Relaxed structures: Ca3BN3

In Ca3BN3, a fraction x of the Ca atoms was replaced by Zn. Every composition used one cell of 14 atoms with 6 of these sites, and the atoms and the lattice relaxed.

Zn3BN3 (P4/mmm), relaxed in PBE (VASP):
{"group": "P4/mmm", "cell": {"a": 3.067, "c": 7.992}, "sites": [["B", "1b", 0, 0, 0.5], ["N", "1c", 0.5, 0.5, 0], ["N", "2g", 0, 0, 0.3308], ["Zn", "1a", 0, 0, 0], ["Zn", "2h", 0.5, 0.5, 0.2544]]}
